Ta5CuAl4 (P4/mmm)

Ta5CuAl4 was built from Ti5CuAl4 (P4/mmm) by replacing Ti by Ta.

How was it computed?
VASP relaxed the cell in r2SCAN, with PBE PAW potentials (Al, Cu, Ta_pv), a 500 eV cutoff, Gaussian smearing of 0.1 eV. That geometry also served for the hybrid HSE06 (VASP). A copy was also relaxed with PBEsol (VASP) and the machine-learned potential SevenNet-l3i5.

Computing times, on virtual CPUs of a shared Intel Xeon server
Method | k-points | One run
r2SCAN (VASP) | 12×12×2 | not given
r2SCAN (GPAW) | 12×12×2 | 2.5 min on 8 CPUs
PBEsol (VASP) | 12×12×2 | not given
HSE06 (VASP) | 12×12×2 | not given
SevenNet-l3i5 | n/a | 1 s on 1 CPU
One run is the wall time to compute the 10-atom cell from scratch, at fixed geometry with those k-points, plus any analysis of its bands, orbitals and charges, which differs between methods. HSE06 (VASP) takes its exact exchange from every second k-point along each axis.

HSE06 tends to make a metal's bands too wide and its moments too large, so a GGA is often nearer to measurement. The density of states is a broadened average over interpolated bands, and can be 20% or more from the value at the Fermi level itself.

Where are the atoms?
The crystal is tetragonal (P4/mmm). Its primitive cell in extended XYZ format, in Å:
10
Lattice="2.8104 0 0 0 2.8104 0 0 0 20.5383" pbc="T T T"
Al 1.405 1.405 2.091
Al 1.405 1.405 18.447
Al 1.405 1.405 6.305
Al 1.405 1.405 14.234
Ta 0 0 0
Ta 0 0 4.184
Ta 0 0 16.355
Ta 0 0 8.363
Ta 0 0 12.175
Cu 1.405 1.405 10.269

What does the calculation predict?
Method | Formation energy (eV/atom) | Volume per atom (Å³) | Bulk modulus (GPa) | Density of states at E_F (states/eV per atom)
r2SCAN | −0.202 | 16.22 | n/a | 0.49
HSE06 | n/a | n/a | n/a | 0.37
PBEsol | −0.159 | 16.03 | n/a | 0.50
SevenNet-l3i5 | −0.207 | 16.43 | 167 | n/a

It has no band gap in r2SCAN, and the states at the Fermi level are mainly Ta d. It has none in HSE06 either. The force field EAM has no result, as it relaxes the crystal to another structure.

What is known of its stability?
At 0 K, SevenNet-l3i5 finds no imaginary vibration in a supercell of 40 atoms.